Relaxed structures: MnFe2Al

In strained MnFe2Al, one Fe atom in 16 was replaced by Ni or Pt. All runs used one cell of 32 atoms, in which the atoms and the lattice normal to the strained plane relaxed.

Ni substituting for Fe in MnFe2Al (Immm), under +0.75% of biaxial strain in the (100) plane ({110} on the underlying cubic axes), 1 in 16, spin-polarized, relaxed in PBEsol:
32
Lattice="0 0 -7.9009 3.9896 5.6285 3.9504 3.9896 -5.6285 3.9504" pbc="T T T"
Mn 1.969 0.014 -5.926
Fe 1.991 -1.398 -3.952
Fe 1.998 1.408 -3.955
Mn 3.99 -2.835 -3.929
Al 3.99 5.624 -3.949
Fe 3.99 -4.219 -1.975
Al 1.991 -2.806 -1.975
Fe 3.99 -1.399 -1.975
Mn 1.998 0.003 -1.975
Mn 5.981 0.003 -1.975
Fe 3.99 1.405 -1.975
Fe 3.99 4.197 -1.975
Mn 3.99 -2.835 -0.021
Fe 1.991 -1.398 0.001
Fe 5.988 -1.398 0.001
Al 3.99 -0.003 0.01
Fe 1.998 1.408 0.004
Fe 5.981 1.408 0.004
Mn 3.99 2.815 0.002
Al 3.99 5.624 -0.002
Fe 3.99 -4.238 1.975
Al 2.003 -2.816 1.975
Al 5.976 -2.816 1.975
Ni 3.99 -1.418 1.975
Mn 6.01 0.014 1.975
Fe 3.99 1.418 1.975
Fe 3.99 4.222 1.975
Fe 5.988 -1.398 3.949
Al 3.99 -0.003 3.941
Fe 5.981 1.408 3.946
Mn 3.99 2.815 3.948
Al 5.988 -2.806 5.926

Pt substituting for Fe in MnFe2Al (Immm), under +0.75% of biaxial strain in the (100) plane ({110} on the underlying cubic axes), 1 in 16, spin-polarized, relaxed in PBEsol:
32
Lattice="0 0 -7.9662 3.9896 5.6285 3.9831 3.9896 -5.6285 3.9831" pbc="T T T"
Mn 1.914 0.055 -5.975
Fe 1.995 -1.408 -3.983
Fe 1.99 1.408 -3.988
Mn 3.99 -2.87 -3.903
Al 3.99 0.037 -3.941
Fe 3.99 -4.221 -1.992
Al 1.985 -2.8 -1.992
Fe 3.99 -1.393 -1.992
Mn 1.988 -0.002 -1.992
Fe 3.99 1.408 -1.992
Al 2.036 2.778 -1.992
Al 5.943 2.778 -1.992
Fe 3.99 4.206 -1.992
Mn 3.99 -2.87 -0.08
Fe 1.995 -1.408 0
Fe 5.985 -1.408 0
Al 3.99 0.037 -0.042
Fe 1.99 1.408 0.005
Fe 5.989 1.408 0.005
Mn 3.99 2.816 0.006
Al 3.99 5.614 0.01
Fe 3.99 -4.234 1.992
Pt 3.99 -1.407 1.992
Mn 6.065 0.055 1.992
Fe 3.99 1.421 1.992
Al 2.005 2.828 1.992
Fe 3.99 4.221 1.992
Fe 5.985 -1.408 3.983
Fe 5.989 1.408 3.978
Mn 3.99 2.816 3.977
Al 3.99 5.614 3.973
Mn 5.991 -0.002 5.975
